Ti3NbV2Bi2 (I4mm)

This crystal was built from Ti2TaBi (P4/mmm) by replacing Ta by V, then replacing 25% of the Ti by Nb in an ordered pattern.

The geometry is from r2SCAN (500 eV cutoff) under symmetry constraints. Values from the hybrid HSE06 and PBEsol follow a separate relaxation.

Computing times, on virtual CPUs of a shared AMD EPYC server
Method | k-points | One run
r2SCAN | 9×9×9 | 1.7 min on 1 CPU
PBEsol | 9×9×9 | 62 s on 1 CPU
HSE06 | 7×7×7 | 50 s on 8 CPUs
One run is the wall time to compute the 8-atom cell from scratch, at fixed geometry with those k-points, plus any analysis of its bands, orbitals and charges, which differs between methods.

HSE06 tends to make a metal's bands too wide and its moments too large, so a GGA is often nearer to measurement. The density of states is a broadened average over interpolated bands, and can be 20% or more from the value at the Fermi level itself.

The crystal is tetragonal (I4mm). Its primitive cell in POSCAR format:
Ti3NbV2Bi2
1.0
-3.4719 3.4719 0
-3.4719 -3.4719 0
3.4719 0 5.9507
Nb Ti V Bi
1 3 2 2
Direct
0.1125 0.1125 0.225
0.6144 0.6144 0.2288
0.3851 0.3851 0.7702
0.8862 0.8862 0.7724
0.9995 0.4995 0.999
0.4995 0.9995 0.999
0.2514 0.7514 0.5028
0.7514 0.2514 0.5028

At 0 K, r2SCAN finds no imaginary vibration at the zone centre, though HSE06 finds it unstable against strain. Its r2SCAN energy of mixing from Ti2VBi and Nb2VBi in the P4/mmm structure is −6 meV/atom.

Property | Method and value
Formation energy (eV/atom) | r2SCAN gives −0.013, HSE06 gives −0.065, PBEsol gives −0.016
Volume per atom (Å³) | r2SCAN gives 17.93, HSE06 gives 17.66, PBEsol gives 17.48
Bulk modulus (GPa) | PBEsol gives 133
Density of states within 0.4 eV of E_F (states/eV per atom) | r2SCAN gives 0.82, HSE06 gives 0.60, PBEsol gives 0.88
Shear modulus (GPa) | PBEsol gives 47

It has no band gap in r2SCAN, and the states at the Fermi level are mainly Ti d and V d. It has none in HSE06 either. The machine-learned potential SevenNet-l3i5 has no result, as it relaxes the crystal to another structure.